Relaxed structures from a DFT study of interstitial H in Bi2Te3 (R-3m)

They can include metastable forms and reference structures, such as a clean host or a free molecule. Learned potentials proposed many of the starting structures, and made any amorphous part.

A periodic cell (Bi2Te3), relaxed in r2SCAN+rVV10:
{"group": "P-1", "cell": {"a": 7.612, "b": 10.763, "c": 11.628, "alpha": 98.88, "beta": 109.11, "gamma": 96.77}, "sites": [["Bi", "2i", 0.0783, 0.8031, 0.5602], ["Bi", "2i", 0.1217, 0.1969, 0.8398], ["Bi", "2i", 0.2781, 0.8032, 0.9603], ["Bi", "2i", 0.3218, 0.1967, 0.2396], ["Bi", "2i", 0.4781, 0.8031, 0.3601], ["Te", "1a", 0, 0, 0], ["Te", "2i", 0.038, 0.3636, 0.2749], ["Te", "2i", 0.1619, 0.6361, 0.125], ["Te", "2i", 0.2002, 0.0001, 0.4001], ["Te", "2i", 0.238, 0.3637, 0.6749], ["Te", "2i", 0.3623, 0.6364, 0.5252], ["Te", "2i", 0.3998, 0.0001, 0.8001], ["Te", "2i", 0.4381, 0.3636, 0.0747]]}

A periodic cell (20 Bi, 1 H and 30 Te atoms, charge +1), relaxed in r2SCAN+rVV10:
51
Lattice="-10.9873 3.8061 0 -2.1975 6.3435 -10.4599 -2.1975 -8.8809 -10.4599" pbc="T T T"
Bi -8.797 -0.045 -18.854
Bi -13.248 -0.139 -18.839
Te -11.013 -1.351 -17.106
Te -6.618 -1.332 -17.103
Te -13.19 2.466 -17.149
H -3.307 -1.928 -15.666
Te -13.183 -2.515 -14.258
Te -10.957 1.281 -14.268
Te -6.557 1.3 -14.258
Te -13.126 5.098 -14.282
Te -8.763 5.087 -14.266
Te -8.792 -2.535 -14.244
Te -4.386 -2.501 -14.218
Bi -11.027 -3.812 -12.519
Bi -13.149 -0.025 -12.49
Bi -8.774 -0.005 -12.514
Bi -4.331 0.087 -12.512
Bi -10.962 3.776 -12.521
Bi -6.581 3.808 -12.51
Bi -13.171 7.623 -12.525
Bi -6.728 -3.906 -12.442
Te -8.816 -5.094 -10.451
Te -4.397 -5.1 -10.451
Te -10.981 -1.296 -10.457
Te -6.561 -1.301 -10.457
Te -13.17 2.522 -10.452
Te -8.776 2.508 -10.459
Te -4.382 2.523 -10.459
Te -2.207 6.305 -10.456
Te -10.991 6.306 -10.446
Te -6.596 6.32 -10.446
Bi -8.658 -2.493 -8.458
Bi -2.231 -6.37 -8.429
Bi -4.351 -2.586 -8.385
Bi -10.977 1.233 -8.406
Bi -6.566 1.249 -8.4
Bi -2.204 1.198 -8.389
Bi -8.79 5.019 -8.395
Bi -4.413 5.047 -8.376
Te -6.582 -3.859 -6.66
Te -8.778 -0.053 -6.664
Te -2.197 -3.882 -6.645
Te -4.407 -0.069 -6.642
Te -11.004 3.729 -6.648
Te -6.611 3.735 -6.642
Te -2.25 3.723 -6.617
Te -2.171 -1.247 -3.805
Te -4.406 2.537 -3.78
Te -8.77 2.556 -3.806
Bi -6.613 1.227 -2.049
Bi -2.205 1.248 -2.038

A periodic cell (20 Bi, 1 H and 30 Te atoms, charge -1), relaxed in r2SCAN+rVV10:
51
Lattice="-10.9873 3.8061 0 -2.1975 6.3435 -10.4599 -2.1975 -8.8809 -10.4599" pbc="T T T"
Bi -8.787 0.009 -18.906
Bi -13.206 -0.044 -18.841
Te -10.974 -1.271 -17.103
Te -6.624 -1.292 -17.148
Te -13.224 2.516 -17.148
Te -4.445 -2.496 -14.374
Te -13.162 -2.573 -14.319
Te -8.792 -2.476 -14.264
Te -10.972 1.345 -14.335
Te -6.671 1.369 -14.291
Te -13.161 5.139 -14.29
Te -8.738 5.095 -14.198
Bi -4.412 -0.008 -12.609
Bi -13.231 0.069 -12.65
Bi -6.615 -3.799 -12.533
Bi -10.997 -3.741 -12.484
Bi -8.828 0.049 -12.531
Bi -11.013 3.809 -12.527
Bi -13.161 7.591 -12.462
Bi -6.586 3.766 -12.421
Te -2.316 -1.355 -10.787
Te -8.801 -5.067 -10.47
Te -4.398 -5.048 -10.486
Te -11.055 -1.191 -10.483
Te -6.614 -1.242 -10.495
Te -8.846 2.543 -10.416
Te -4.328 2.455 -10.405
Te -10.992 6.274 -10.399
Te -6.555 6.317 -10.401
Te -13.174 10.138 -10.445
Bi -8.849 -2.493 -8.475
Bi -2.212 -6.348 -8.445
Bi -4.412 -2.541 -8.431
Bi -6.624 1.243 -8.395
Bi -4.362 5.008 -8.383
Bi -8.739 5.077 -8.329
H -1.771 -1.02 -8.153
Bi -2.106 0.981 -8.162
Bi -11.185 1.501 -8.19
Te -6.643 -3.795 -6.736
Te -8.84 -0.037 -6.672
Te -2.3 -3.886 -6.615
Te -4.492 -0.067 -6.58
Te -6.565 3.736 -6.622
Te -2.197 3.729 -6.628
Te -10.791 3.865 -6.313
Te -2.169 -1.277 -3.754
Te -4.383 2.553 -3.774
Te -8.723 2.536 -3.73
Bi -2.168 1.266 -2.077
Bi -6.592 1.225 -1.981

A periodic cell (20 Bi, 1 H and 30 Te atoms, atomic moments summing to 0.6 μB), relaxed in r2SCAN+rVV10:
51
Lattice="-10.9873 3.8061 0 -2.1975 6.3435 -10.4599 -2.1975 -8.8809 -10.4599" pbc="T T T"
Bi -13.2 -0.002 -18.859
Bi -8.86 0.047 -18.93
Te -11.004 -1.282 -17.134
Te -6.658 -1.276 -17.136
Te -13.173 2.489 -17.085
Te -8.754 2.481 -17.067
H -5.479 -1.879 -15.64
Te -13.17 -2.455 -14.291
Te -8.761 -2.458 -14.269
Te -4.308 -2.491 -14.261
Te -10.927 1.311 -14.227
Te -6.531 1.309 -14.238
Te -13.135 5.135 -14.247
Bi -10.991 -3.767 -12.552
Bi -6.58 -3.779 -12.504
Bi -8.733 0.033 -12.494
Bi -4.349 0.038 -12.482
Bi -10.952 3.832 -12.494
Bi -6.573 3.852 -12.506
Bi -13.163 7.656 -12.514
Bi -13.064 -0.017 -12.432
Te -13.182 -5.046 -10.466
Te -8.809 -5.027 -10.516
Te -4.374 2.551 -10.452
Te -10.97 6.364 -10.457
Te -6.595 6.376 -10.484
Te -4.37 -5.055 -10.449
Te -10.917 -1.285 -10.376
Te -6.549 -1.267 -10.428
Te -13.141 2.534 -10.417
Te -8.76 2.549 -10.441
Bi -2.168 -6.336 -8.397
Bi -4.367 -2.552 -8.364
Bi -10.959 1.256 -8.374
Bi -6.571 1.257 -8.381
Bi -2.177 1.25 -8.398
Bi -8.782 5.078 -8.404
Bi -4.4 5.07 -8.42
Bi -8.751 -2.537 -8.347
Te -2.219 3.792 -6.66
Te -2.177 -3.85 -6.624
Te -8.763 -0.038 -6.612
Te -4.383 -0.029 -6.629
Te -10.986 3.789 -6.645
Te -6.595 3.781 -6.647
Te -6.552 -1.218 -3.798
Te -2.168 -1.206 -3.805
Te -8.774 2.614 -3.823
Te -4.372 2.611 -3.811
Bi -6.581 1.312 -2.066
Bi -2.183 1.315 -2.069

A periodic cell (20 Bi, 1 H and 30 Te atoms, charge +1), relaxed in r2SCAN+rVV10:
51
Lattice="-10.9873 3.8061 0 -2.1975 6.3435 -10.4599 -2.1975 -8.8809 -10.4599" pbc="T T T"
Bi -13.174 -0.049 -18.853
Bi -8.797 -0.027 -18.849
Te -11.004 -1.34 -17.098
Te -13.194 2.456 -17.113
Te -8.809 2.459 -17.089
Te -6.609 -1.28 -17.04
Te -4.347 -2.926 -14.553
Te -8.801 5.11 -14.27
Te -13.137 -2.559 -14.245
Te -8.768 -2.51 -14.238
Te -10.952 1.282 -14.246
Te -6.534 1.321 -14.183
Te -13.191 5.116 -14.197
H -4.28 -1.362 -13.875
Bi -6.608 -3.855 -12.513
Bi -10.962 -3.808 -12.478
Bi -13.132 -0.088 -12.52
Bi -8.767 0.016 -12.488
Bi -10.992 3.8 -12.493
Bi -6.636 3.866 -12.523
Bi -13.147 7.671 -12.521
Bi -4.383 0.312 -12.208
Te -10.99 -1.288 -10.451
Te -2.198 -1.32 -10.451
Te -8.761 -5.089 -10.445
Te -4.388 -5.103 -10.44
Te -6.574 -1.274 -10.433
Te -8.793 2.516 -10.438
Te -4.415 2.616 -10.41
Te -10.997 6.311 -10.442
Te -6.588 6.321 -10.422
Te -2.198 6.321 -10.427
Bi -2.187 -6.359 -8.393
Bi -8.774 -2.577 -8.351
Bi -4.4 -2.586 -8.372
Bi -2.189 1.149 -8.404
Bi -10.993 1.231 -8.377
Bi -6.625 1.211 -8.355
Bi -8.792 5.038 -8.381
Bi -4.399 5.136 -8.27
Te -2.205 3.678 -6.688
Te -2.216 -3.876 -6.627
Te -8.831 -0.073 -6.608
Te -4.424 -0.078 -6.629
Te -11.011 3.728 -6.632
Te -6.614 3.743 -6.62
Te -2.181 -1.227 -3.794
Te -4.388 2.531 -3.773
Te -8.749 2.574 -3.787
Bi -6.6 1.25 -2.027
Bi -2.192 1.255 -2.015

A periodic cell (20 Bi, 1 H and 30 Te atoms, atomic moments summing to 0.7 μB), relaxed in r2SCAN+rVV10:
51
Lattice="-10.9873 3.8061 0 -2.1975 6.3435 -10.4599 -2.1975 -8.8809 -10.4599" pbc="T T T"
Bi -13.158 0.018 -18.893
Bi -8.767 0.024 -18.894
Te -10.976 -1.27 -17.139
Te -6.578 -1.263 -17.148
Te -13.181 2.53 -17.146
H -8.733 -3.753 -15.749
Te -13.135 -2.44 -14.298
Te -8.733 -2.404 -14.326
Te -4.325 -2.447 -14.312
Te -10.918 1.372 -14.273
Te -6.546 1.373 -14.275
Te -13.131 5.18 -14.295
Bi -10.951 -3.741 -12.567
Bi -6.552 -3.719 -12.562
Bi -13.149 0.073 -12.554
Bi -4.359 0.067 -12.556
Bi -10.955 3.883 -12.554
Bi -6.55 3.89 -12.55
Bi -8.749 0.161 -12.475
Bi -13.157 7.677 -12.539
Te -13.15 -5.027 -10.487
Te -8.751 -5.025 -10.501
Te -4.372 -5.022 -10.501
Te -10.95 -1.201 -10.478
Te -6.556 -1.233 -10.49
Te -13.151 2.584 -10.488
Te -8.758 2.592 -10.484
Te -4.367 2.562 -10.499
Te -10.944 6.384 -10.47
Te -6.566 6.387 -10.478
Bi -6.571 1.192 -8.499
Bi -2.165 -6.31 -8.429
Bi -8.772 -2.534 -8.426
Bi -4.359 -2.523 -8.42
Bi -10.956 1.292 -8.428
Bi -2.171 1.286 -8.424
Bi -8.77 5.085 -8.407
Bi -4.367 5.102 -8.414
Te -6.583 -3.812 -6.679
Te -2.183 -3.816 -6.676
Te -8.767 -0.013 -6.702
Te -4.4 -0.012 -6.701
Te -10.988 3.811 -6.661
Te -2.184 3.803 -6.677
Te -6.58 3.777 -6.634
Te -6.535 -1.173 -3.84
Te -2.138 -1.168 -3.825
Te -8.734 2.632 -3.828
Te -4.339 2.63 -3.835
Bi -6.549 1.336 -2.083
Bi -2.165 1.343 -2.078

A periodic cell (20 Bi, 1 H and 30 Te atoms, atomic moments summing to 0.7 μB), relaxed in r2SCAN+rVV10:
51
Lattice="-10.9873 3.8061 0 -2.1975 6.3435 -10.4599 -2.1975 -8.8809 -10.4599" pbc="T T T"
Bi -8.828 -0.057 -18.886
Bi -13.227 -0.03 -18.866
Te -11.04 -1.313 -17.123
Te -6.651 -1.321 -17.108
Te -8.818 2.448 -17.093
Te -13.243 2.488 -17.077
Te -8.814 4.703 -14.636
Te -13.211 -2.494 -14.257
Te -11.031 1.243 -14.252
Te -13.199 5.131 -14.27
Te -8.796 -2.487 -14.246
Te -4.4 -2.496 -14.245
Te -6.578 1.261 -14.249
Bi -11.02 3.758 -12.589
Bi -6.631 3.776 -12.586
Bi -11.037 -3.751 -12.502
Bi -6.6 -3.753 -12.495
Bi -13.234 -0.013 -12.483
Bi -8.816 -0.001 -12.474
Bi -4.397 0.018 -12.485
Bi -13.208 7.641 -12.508
Te -2.201 -1.263 -10.466
Te -8.825 2.543 -10.468
Te -4.454 2.56 -10.494
Te -6.647 6.337 -10.487
Te -11.002 6.37 -10.473
Te -2.235 6.352 -10.452
Te -4.433 -5.096 -10.449
Te -8.827 -4.964 -10.368
Te -11.013 -1.26 -10.419
Te -6.626 -1.256 -10.434
Bi -2.224 -6.363 -8.371
Bi -4.418 -2.552 -8.39
Bi -11.002 1.267 -8.382
Bi -6.647 1.263 -8.387
Bi -2.224 1.276 -8.419
Bi -8.829 5.062 -8.414
Bi -4.45 5.071 -8.41
Bi -8.82 -2.562 -8.337
Te -4.439 -0.036 -6.67
Te -11.051 3.794 -6.664
Te -2.27 3.767 -6.661
Te -2.244 -3.839 -6.641
Te -8.836 0.025 -6.592
Te -6.653 3.793 -6.649
Te -2.207 -1.228 -3.818
Te -8.797 2.635 -3.772
Te -4.422 2.605 -3.78
H -6.656 -0.152 -3.227
Bi -2.248 1.276 -2.049
Bi -6.623 1.501 -1.944

A periodic cell (20 Bi, 1 H and 30 Te atoms, charge -1), relaxed in r2SCAN+rVV10:
51
Lattice="-10.9873 3.8061 0 -2.1975 6.3435 -10.4599 -2.1975 -8.8809 -10.4599" pbc="T T T"
Bi -13.227 -0.005 -18.936
Bi -8.827 -0.009 -18.934
Te -11.02 -1.254 -17.2
Te -6.682 -1.344 -17.191
Te -13.266 2.503 -17.201
Te -8.826 -2.482 -14.309
Te -4.396 -2.482 -14.303
Te -13.191 -2.418 -14.277
Te -10.999 1.317 -14.294
Te -13.175 5.061 -14.296
Te -6.643 1.266 -14.211
Te -8.754 5.072 -14.241
Bi -6.624 -3.791 -12.605
Bi -13.191 7.633 -12.629
Bi -11.031 -3.678 -12.484
Bi -13.205 0.048 -12.513
Bi -8.832 0.013 -12.537
Bi -4.361 -0.018 -12.486
Bi -11.001 3.792 -12.508
Bi -6.672 3.762 -12.447
Te -4.442 -5.075 -10.553
Te -8.829 -5.078 -10.544
Te -6.638 -1.287 -10.529
Te -11.066 -1.228 -10.465
Te -13.182 2.54 -10.471
Te -4.405 2.534 -10.507
Te -11.005 6.359 -10.528
Te -6.607 6.382 -10.543
Te -8.84 2.52 -10.445
Bi -2.276 -6.42 -8.543
Bi -8.837 -2.578 -8.506
Bi -4.437 -2.586 -8.506
Bi -6.591 1.226 -8.466
Bi -2.218 1.279 -8.485
Bi -8.816 5.098 -8.505
Bi -4.469 5.05 -8.47
Bi -11.029 1.277 -7.477
Te -6.662 -3.852 -6.754
Te -2.54 -4.085 -6.681
Te -4.388 -0.074 -6.728
Te -6.66 3.749 -6.725
Te -2.272 3.796 -6.737
Te -8.55 -0.24 -6.61
Te -11.009 4.188 -6.598
H -11.128 1.291 -5.642
Te -2.225 -1.265 -3.853
Te -8.799 2.621 -3.86
Te -4.41 2.574 -3.896
Bi -2.235 1.251 -2.162
Bi -6.637 1.292 -2.148
Te -0.048 -0.046 -0.1

A periodic cell (20 Bi, 1 H and 30 Te atoms, charge -1), relaxed in r2SCAN+rVV10:
51
Lattice="-10.9873 3.8061 0 -2.1975 6.3435 -10.4599 -2.1975 -8.8809 -10.4599" pbc="T T T"
Bi -13.167 0.014 -18.969
Bi -8.869 0.258 -18.678
Te -11.036 -1.286 -17.143
Te -6.56 -1.298 -17.147
Te -13.195 2.485 -17.098
Te -8.55 2.608 -16.787
Te -8.723 -2.454 -14.312
Te -13.224 -2.414 -14.328
Te -13.137 5.099 -14.262
Te -4.296 -2.503 -14.216
Te -10.919 1.264 -14.237
Te -6.483 1.275 -14.208
Bi -10.969 -3.794 -12.638
Bi -10.918 3.809 -12.575
Bi -13.179 7.639 -12.568
Bi -6.572 -3.786 -12.549
Bi -8.721 -0.008 -12.48
Bi -4.349 -0.024 -12.462
Bi -6.57 3.893 -12.517
Bi -13.133 -0.026 -12.442
Te -8.882 -5.16 -10.829
Te -13.176 -5.02 -10.534
Te -8.74 2.555 -10.478
Te -4.376 2.573 -10.504
Te -10.962 6.385 -10.529
Te -6.624 6.441 -10.535
Te -4.396 -5.049 -10.445
Te -10.871 -1.332 -10.425
Te -6.549 -1.322 -10.421
Te -13.109 2.526 -10.425
Bi -2.162 1.309 -8.479
Bi -8.757 5.114 -8.495
Bi -4.417 5.152 -8.515
Bi -2.16 -6.345 -8.418
Bi -4.294 -2.514 -8.359
Bi -10.906 1.239 -8.405
Bi -6.578 1.26 -8.405
H -8.207 -4.741 -8.333
Bi -8.623 -2.727 -8.176
Te -2.213 3.85 -6.78
Te -4.344 0.023 -6.677
Te -10.981 3.827 -6.726
Te -6.595 3.825 -6.728
Te -2.12 -3.845 -6.649
Te -8.745 0.014 -6.613
Te -6.544 -1.3 -3.896
Te -8.819 2.61 -3.948
Te -4.348 2.638 -3.909
Te -2.168 -1.188 -3.842
Bi -6.617 1.362 -2.232
Bi -2.199 1.34 -2.118

A periodic cell (20 Bi, 1 H and 30 Te atoms, charge +1), relaxed in r2SCAN+rVV10:
51
Lattice="-10.9873 3.8061 0 -2.1975 6.3435 -10.4599 -2.1975 -8.8809 -10.4599" pbc="T T T"
Bi -13.219 -0.034 -18.886
Bi -8.81 -0.028 -18.871
Te -6.666 -1.358 -17.108
Te -11.022 -1.305 -17.128
Te -13.235 2.446 -17.102
Te -8.811 2.451 -17.088
Te -8.797 -2.522 -14.274
Te -4.408 -2.513 -14.261
Te -10.991 1.293 -14.259
Te -6.583 1.286 -14.277
Te -13.197 5.089 -14.264
Te -8.803 5.1 -14.269
Te -13.203 -2.461 -14.208
Bi -11.012 -3.918 -12.625
Bi -6.623 -3.82 -12.511
Bi -8.789 0.007 -12.531
Bi -4.42 -0.016 -12.51
Bi -13.229 0.068 -12.49
Bi -11.012 3.801 -12.517
Bi -6.644 3.794 -12.535
Bi -13.233 7.576 -12.5
Te -8.826 -5.103 -10.471
Te -4.418 -5.095 -10.457
Te -11.001 -1.402 -10.482
Te -6.622 -1.301 -10.453
Te -8.841 2.494 -10.453
Te -11.026 6.32 -10.456
Te -6.649 6.314 -10.456
Te -2.228 6.318 -10.471
Te -2.226 -1.278 -10.441
Te -4.43 2.505 -10.445
Bi -11.029 0.887 -8.679
Bi -2.27 -6.455 -8.375
Bi -8.779 -2.651 -8.374
Bi -4.421 -2.58 -8.401
Bi -6.645 1.209 -8.402
Bi -2.28 1.309 -8.38
Bi -4.451 5.03 -8.423
Bi -8.799 5.083 -8.397
H -11.098 2.613 -7.072
Te -2.221 -3.896 -6.691
Te -8.874 -0.105 -6.705
Te -6.644 3.737 -6.659
Te -2.275 3.785 -6.654
Te -4.456 -0.064 -6.647
Te -11.058 4.156 -6.356
Te -8.815 2.499 -3.854
Te -2.223 -1.251 -3.784
Te -4.412 2.554 -3.8
Bi -6.619 1.246 -2.052
Bi -2.236 1.266 -2.052

A periodic cell (20 Bi, 1 H and 30 Te atoms, charge -1), relaxed in r2SCAN+rVV10:
51
Lattice="-10.9873 3.8061 0 -2.1975 6.3435 -10.4599 -2.1975 -8.8809 -10.4599" pbc="T T T"
Bi -13.141 0.011 -18.895
Bi -8.781 0.007 -18.898
Te -6.583 -1.28 -17.151
Te -13.168 2.552 -17.152
Te -10.97 -1.264 -17.148
H -8.752 -3.768 -15.733
Te -8.741 -2.408 -14.404
Te -4.328 -2.455 -14.331
Te -13.134 -2.446 -14.306
Te -6.566 1.341 -14.259
Te -10.912 1.356 -14.267
Te -13.126 5.169 -14.282
Bi -10.929 -3.714 -12.578
Bi -13.153 0.074 -12.561
Bi -6.578 -3.634 -12.546
Bi -8.752 0.09 -12.485
Bi -4.369 0.066 -12.54
Bi -10.946 3.869 -12.542
Bi -6.557 3.876 -12.54
Bi -13.151 7.671 -12.527
Te -13.15 -5.028 -10.487
Te -8.75 -5.022 -10.505
Te -4.385 -5.017 -10.514
Te -10.961 -1.198 -10.463
Te -6.557 -1.213 -10.495
Te -13.15 2.583 -10.486
Te -8.756 2.581 -10.477
Te -4.356 2.559 -10.511
Te -10.931 6.38 -10.462
Te -6.565 6.382 -10.473
Bi -6.57 1.277 -8.481
Bi -2.165 -6.308 -8.447
Bi -8.76 -2.515 -8.438
Bi -4.368 -2.509 -8.431
Bi -10.946 1.295 -8.435
Bi -2.163 1.286 -8.417
Bi -8.74 5 -8.428
Bi -4.387 5.075 -8.401
Te -6.584 -3.797 -6.692
Te -2.187 -3.808 -6.688
Te -8.752 0.016 -6.712
Te -4.404 0.005 -6.709
Te -2.185 3.806 -6.671
Te -10.991 3.819 -6.644
Te -6.573 3.78 -6.578
Te -6.537 -1.189 -3.827
Te -2.145 -1.186 -3.822
Te -8.73 2.641 -3.826
Te -4.348 2.626 -3.827
Bi -6.535 1.351 -2.079
Bi -2.177 1.351 -2.078

A periodic cell (38 Bi, 1 H and 57 Te atoms, charge +1), relaxed in r2SCAN+rVV10:
96
Lattice="-4.3949 10.1496 -10.4599 -15.3822 3.8061 0 -4.3949 12.687 10.4599" pbc="T T T"
Bi -17.633 12.628 -8.465
Bi -13.202 12.688 -8.445
Bi -8.827 12.67 -8.436
Te -17.604 15.21 -6.774
Te -13.162 15.235 -6.752
Te -4.409 7.593 -6.729
Te -15.393 11.43 -6.735
Te -10.998 11.416 -6.732
Te -6.602 11.404 -6.727
Te -8.779 15.224 -6.741
H -18.835 14.494 -4.942
Te -11.007 6.336 -3.734
Te -6.633 6.322 -3.724
Te -8.831 10.141 -3.724
Te -17.56 10.157 -3.722
Te -13.218 10.167 -3.742
Te -15.339 13.983 -3.73
Te -10.964 13.976 -3.733
Te -6.572 13.979 -3.726
Te -17.549 17.814 -3.731
Te -13.165 17.786 -3.726
Te -8.788 17.786 -3.735
Te -4.372 10.17 -3.591
Bi -8.821 5.008 -2.05
Bi -11.057 8.888 -2.054
Bi -13.192 5.069 -2.033
Bi -4.385 5.102 -2.034
Bi -15.375 8.871 -2.02
Bi -17.432 12.673 -1.986
Bi -13.128 12.711 -2.032
Bi -8.757 12.692 -2.026
Bi -15.34 16.527 -2.024
Bi -10.957 16.507 -2.029
Bi -6.585 16.509 -2.047
Bi -19.71 16.632 -1.978
Bi -17.541 20.348 -2.032
Bi -13.161 20.314 -2.02
Bi -8.78 20.312 -2.024
Bi -6.848 8.734 -1.912
Te -0.009 0.002 0
Te -10.993 3.816 0.012
Te -6.592 3.814 -0.001
Te -2.215 3.812 -0.005
Te -13.176 7.604 0.006
Te -8.822 7.594 -0.022
Te -4.396 7.637 -0.043
Te -15.345 11.407 0.001
Te -10.971 11.415 -0.011
Te -6.569 11.4 -0.046
Te -17.559 15.234 -0.012
Te -13.178 15.226 -0.011
Te -8.787 15.222 -0.008
Te -15.383 19.043 -0.004
Te -10.986 19.031 0.004
Te -19.774 19.065 0.002
Te -21.98 22.831 0.003
Te -17.582 22.848 0.009
Te -13.187 22.842 0.007
Bi -15.463 6.344 2.001
Bi -6.559 6.344 2.024
Bi -13.174 10.125 2.035
Bi -17.601 10.154 2.002
Bi -8.766 10.183 2.024
Bi -4.384 10.153 2.007
Bi -11.01 13.941 2.013
Bi -6.603 13.938 2
Bi -15.39 13.952 2.025
Bi -8.819 17.731 2.025
Bi -17.59 17.755 2.023
Bi -13.208 17.755 2.018
Bi -11.019 21.547 2.027
Bi -15.411 21.563 2.031
Bi -11.012 6.323 2.057
Bi -19.795 21.586 2.054
Te -15.389 8.883 3.702
Te -10.952 8.883 3.714
Te -6.567 8.887 3.709
Te -17.576 12.683 3.714
Te -13.183 12.675 3.718
Te -8.783 12.687 3.719
Te -19.777 16.485 3.709
Te -15.384 16.482 3.72
Te -11 16.477 3.718
Te -6.596 16.464 3.712
Te -17.585 20.288 3.729
Te -13.194 20.286 3.724
Te -15.379 11.438 6.729
Te -10.969 11.444 6.733
Te -6.591 11.432 6.736
Te -17.582 15.226 6.735
Te -13.192 15.195 6.723
Te -8.793 15.238 6.737
Te -19.782 19.033 6.734
Bi -15.381 13.952 8.443
Bi -10.962 13.972 8.445
Bi -6.589 13.965 8.431

A periodic cell (38 Bi, 1 H and 57 Te atoms, charge -1), relaxed in r2SCAN+rVV10:
96
Lattice="-4.3949 10.1496 -10.4599 -15.3822 3.8061 0 -4.3949 12.687 10.4599" pbc="T T T"
Bi -17.595 12.672 -8.444
Bi -13.207 12.678 -8.445
Bi -8.812 12.661 -8.43
Te -4.378 7.614 -6.715
Te -15.384 11.422 -6.732
Te -11 11.416 -6.725
Te -6.589 11.421 -6.719
Te -17.584 15.214 -6.735
Te -13.2 15.203 -6.726
Te -8.807 15.17 -6.746
Te -10.982 6.419 -3.675
Te -6.588 6.358 -3.718
Te -17.562 10.185 -3.686
Te -13.192 10.181 -3.671
Te -8.799 10.175 -3.712
Te -4.369 10.173 -3.679
Te -6.548 13.947 -3.698
Te -15.388 13.973 -3.677
Te -11.018 13.98 -3.668
Te -13.175 17.738 -3.662
Te -8.861 17.722 -3.664
Te -17.573 17.76 -3.686
Bi -13.192 5.081 -2.043
Bi -8.775 5.095 -2.008
Bi -4.37 5.081 -2.034
Bi -10.971 8.92 -1.974
Bi -6.577 8.903 -2.028
Bi -17.551 12.713 -1.955
Bi -13.183 12.702 -1.964
Bi -8.752 12.724 -2.04
Bi -15.372 16.499 -1.972
Bi -6.595 16.486 -2.047
Bi -17.572 20.308 -2.02
Bi -13.134 20.291 -1.99
Bi -8.771 20.279 -2.034
Bi -15.369 8.984 -1.915
Bi -11.055 16.447 -1.869
Bi -19.682 16.465 -1.905
Te -15.361 3.811 -0.01
Te -10.981 3.793 -0.006
Te -6.591 3.802 0.004
Te -2.208 3.761 -0.016
Te -13.181 7.59 0.001
Te -8.786 7.614 0.013
Te -4.42 7.593 -0.007
Te -10.986 11.449 0.02
Te -6.614 11.425 0.004
Te -8.745 15.229 0.031
Te -19.775 19.061 0.007
Te -15.378 19.05 0.011
Te -10.932 19.05 0.034
Te -21.973 22.844 0.002
Te -17.567 22.838 0.005
Te -13.166 22.825 0.004
Te -15.391 11.456 0.067
Te -17.544 15.205 0.071
Te -13.247 15.197 0.095
Bi -15.398 6.333 2.03
Bi -10.999 6.316 2.022
Bi -6.615 6.323 2.043
Bi -17.618 10.104 1.987
Bi -13.184 10.12 1.996
Bi -8.815 10.141 2.044
Bi -4.427 10.129 1.994
Bi -10.976 13.959 2.002
Bi -17.588 17.785 2.012
Bi -13.176 17.786 1.998
Bi -19.792 21.575 2.028
Bi -15.386 21.575 2.029
Bi -10.981 21.578 2.037
Bi -6.571 13.939 2.052
Bi -8.786 17.751 2.058
Bi -15.369 13.964 3.115
Te -10.992 8.83 3.716
Te -15.392 8.878 3.712
Te -6.628 8.872 3.714
Te -8.763 12.692 3.721
Te -19.741 16.457 3.728
Te -10.988 16.494 3.731
Te -6.565 16.481 3.75
Te -17.598 20.327 3.719
Te -13.151 20.325 3.717
Te -17.918 12.457 3.835
Te -12.825 12.475 3.859
Te -15.354 16.915 3.862
H -15.409 13.953 4.945
Te -15.386 11.431 6.734
Te -6.585 11.399 6.727
Te -17.564 15.21 6.728
Te -8.778 15.225 6.732
Te -10.931 11.399 6.792
Te -13.159 15.235 6.761
Te -19.76 19.077 6.753
Bi -15.363 13.964 8.44
Bi -6.539 13.959 8.4
Bi -10.948 13.963 8.457
